Relaxed structures from a DFT study of ZnO (P63mc) with Mg on 1.39% of the Zn sites (5.9×10²⁰ cm⁻³); periodic array of neutral dopants, at the undoped r2SCAN lattice

They can include metastable forms, forms that only their symmetry keeps from distorting, and reference structures, such as a clean host or a free molecule. Many lattices were held, and may come from another functional.

A doped cell (1 Mg, 72 O and 71 Zn atoms), relaxed in r2SCAN on the undoped crystal's lattice:
144
Lattice="-9.7064 -5.604 0 -9.7064 5.604 0 0 0 -15.6349" pbc="T T T"
O -9.708 -3.737 -13.659
O -6.471 -3.736 -13.658
O -14.56 -0.934 -13.658
O -11.324 -0.934 -13.658
O -8.089 -0.934 -13.658
O -4.852 -0.935 -13.659
O -1.618 -0.934 -13.681
O -12.942 1.87 -13.659
O -9.706 1.87 -13.659
O -6.471 1.868 -13.658
O -3.234 1.867 -13.659
O -8.09 4.669 -13.659
Zn -8.089 -4.67 -13.033
Zn -12.942 -1.869 -13.031
Zn -9.707 -1.869 -13.031
Zn -6.47 -1.868 -13.031
Zn -3.229 -1.864 -13.03
Zn -14.559 0.935 -13.031
Zn -11.324 0.935 -13.033
Zn -8.09 0.935 -13.031
Zn -4.853 0.934 -13.033
Zn -1.618 0.926 -13.03
Zn -9.713 3.74 -13.03
Zn -6.472 3.736 -13.031
O -8.089 -4.67 -11.053
O -12.942 -1.868 -11.052
O -9.707 -1.868 -11.052
O -6.471 -1.868 -11.052
O -3.235 -1.867 -11.053
O -14.56 0.934 -11.052
O -11.324 0.934 -11.053
O -8.089 0.934 -11.052
O -4.853 0.934 -11.053
O -1.618 0.933 -11.053
O -9.707 3.737 -11.053
O -6.471 3.736 -11.052
Zn -9.706 -3.736 -10.426
Zn -6.471 -3.736 -10.426
Zn -14.56 -0.934 -10.426
Zn -11.324 -0.934 -10.426
Zn -8.089 -0.934 -10.426
Zn -4.853 -0.934 -10.426
Zn -1.618 -0.934 -10.423
Zn -12.942 1.868 -10.426
Zn -9.707 1.868 -10.426
Zn -6.471 1.868 -10.426
Zn -3.236 1.868 -10.426
Zn -8.089 4.67 -10.426
O -9.707 -3.736 -8.446
O -6.471 -3.736 -8.447
O -14.56 -0.934 -8.447
O -11.324 -0.934 -8.447
O -8.089 -0.934 -8.447
O -4.853 -0.934 -8.446
O -1.618 -0.934 -8.445
O -12.942 1.869 -8.446
O -9.706 1.869 -8.446
O -6.471 1.868 -8.447
O -3.235 1.868 -8.446
O -8.089 4.67 -8.446
Zn -8.089 -4.67 -7.82
Zn -12.942 -1.868 -7.82
Zn -9.707 -1.868 -7.82
Zn -6.471 -1.868 -7.82
Zn -3.235 -1.868 -7.817
Zn -14.56 0.934 -7.82
Zn -11.324 0.934 -7.82
Zn -8.089 0.934 -7.82
Zn -4.853 0.934 -7.82
Zn -1.618 0.934 -7.817
Zn -9.707 3.736 -7.817
Zn -6.471 3.736 -7.82
O -8.089 -4.67 -5.841
O -12.942 -1.868 -5.841
O -9.707 -1.868 -5.841
O -6.471 -1.868 -5.841
O -3.234 -1.867 -5.838
O -14.559 0.934 -5.841
O -11.324 0.934 -5.841
O -8.089 0.934 -5.841
O -4.853 0.934 -5.841
O -1.618 0.932 -5.838
O -9.708 3.737 -5.838
O -6.471 3.736 -5.841
Zn -9.706 -3.736 -5.213
Zn -6.471 -3.736 -5.214
Zn -14.56 -0.934 -5.214
Zn -11.324 -0.934 -5.214
Zn -8.089 -0.934 -5.214
Zn -4.853 -0.934 -5.213
Zn -1.618 -0.934 -5.202
Zn -12.942 1.868 -5.213
Zn -9.707 1.868 -5.213
Zn -6.471 1.868 -5.214
Zn -3.236 1.868 -5.213
Zn -8.089 4.67 -5.213
O -9.706 -3.735 -3.234
O -6.471 -3.736 -3.235
O -14.56 -0.934 -3.236
O -11.324 -0.933 -3.235
O -8.089 -0.934 -3.236
O -4.854 -0.934 -3.234
O -1.618 -0.934 -3.22
O -12.943 1.867 -3.234
O -9.706 1.867 -3.234
O -6.47 1.868 -3.235
O -3.236 1.869 -3.234
O -8.088 4.67 -3.234
Zn -11.324 -4.662 -2.601
Zn -8.089 -4.67 -2.606
Zn -12.942 -1.866 -2.608
Zn -9.706 -1.866 -2.608
Zn -6.472 -1.869 -2.608
Zn -3.242 -1.872 -2.601
Zn -14.561 0.933 -2.608
Zn -11.324 0.934 -2.606
Zn -8.087 0.933 -2.608
Zn -4.853 0.934 -2.606
Zn -9.7 3.732 -2.601
Zn -6.47 3.735 -2.608
O -8.092 -4.672 -0.628
O -12.941 -1.866 -0.629
O -9.707 -1.866 -0.629
O -6.472 -1.87 -0.629
O -3.226 -1.863 -0.623
O -14.562 0.934 -0.629
O -11.324 0.938 -0.628
O -8.087 0.934 -0.629
O -4.85 0.932 -0.628
O -1.618 0.923 -0.623
O -9.716 3.742 -0.623
O -6.47 3.734 -0.629
Zn -12.936 -3.733 -0.005
Zn -9.713 -3.733 -0.005
Zn -6.475 -3.738 -0.001
Zn -14.56 -0.934 -0.001
Zn -11.324 -0.93 -0.001
Zn -8.089 -0.934 -0.001
Zn -4.853 -0.941 -0.005
Mg -1.618 -0.934 -0.01
Zn -12.948 1.872 -0.005
Zn -9.701 1.872 -0.005
Zn -6.467 1.866 -0.001
Zn -8.089 4.663 -0.005
